Relaxed structures: BaSr2CaPd

In BaSr2CaPd, every Pd atom was replaced by Zn or Pt. Each began in the structure of BaSr2CaPd, and the atoms and the lattice relaxed within its symmetry.

BaSr2CaPd (P4/mmm), relaxed in PBEsol (our DFT code):
{"group": "P4/mmm", "cell": {"a": 6.002, "c": 5.775}, "sites": [["Ba", "1a", 0, 0, 0], ["Ca", "1c", 0.5, 0.5, 0], ["Pd", "1d", 0.5, 0.5, 0.5], ["Sr", "2e", 0, 0.5, 0.5]]}

BaSr2CaPd (P4/mmm), relaxed in AM05 (VASP):
{"group": "P4/mmm", "cell": {"a": 6.047, "c": 5.811}, "sites": [["Ba", "1a", 0, 0, 0], ["Ca", "1c", 0.5, 0.5, 0], ["Pd", "1d", 0.5, 0.5, 0.5], ["Sr", "2e", 0, 0.5, 0.5]]}

BaSr2CaPd (P4/mmm), relaxed in MS-PBEl (VASP):
{"group": "P4/mmm", "cell": {"a": 6.188, "c": 5.973}, "sites": [["Ba", "1a", 0, 0, 0], ["Ca", "1c", 0.5, 0.5, 0], ["Pd", "1d", 0.5, 0.5, 0.5], ["Sr", "2e", 0, 0.5, 0.5]]}

BaSr2CaZn (P4/mmm), relaxed in PBEsol (our DFT code):
{"group": "P4/mmm", "cell": {"a": 6.158, "c": 5.953}, "sites": [["Ba", "1a", 0, 0, 0], ["Ca", "1c", 0.5, 0.5, 0], ["Sr", "2e", 0, 0.5, 0.5], ["Zn", "1d", 0.5, 0.5, 0.5]]}

BaSr2CaPt (P4/mmm), relaxed in PBEsol (our DFT code):
{"group": "P4/mmm", "cell": {"a": 5.969, "c": 5.731}, "sites": [["Ba", "1a", 0, 0, 0], ["Ca", "1c", 0.5, 0.5, 0], ["Pt", "1d", 0.5, 0.5, 0.5], ["Sr", "2e", 0, 0.5, 0.5]]}

BaSr2CaPt (P4/mmm), relaxed in AM05 (VASP):
{"group": "P4/mmm", "cell": {"a": 6.008, "c": 5.761}, "sites": [["Ba", "1a", 0, 0, 0], ["Ca", "1c", 0.5, 0.5, 0], ["Pt", "1d", 0.5, 0.5, 0.5], ["Sr", "2e", 0, 0.5, 0.5]]}

BaSr2CaPt (P4/mmm), relaxed in MS-PBEl (VASP):
{"group": "P4/mmm", "cell": {"a": 6.133, "c": 5.909}, "sites": [["Ba", "1a", 0, 0, 0], ["Ca", "1c", 0.5, 0.5, 0], ["Pt", "1d", 0.5, 0.5, 0.5], ["Sr", "2e", 0, 0.5, 0.5]]}
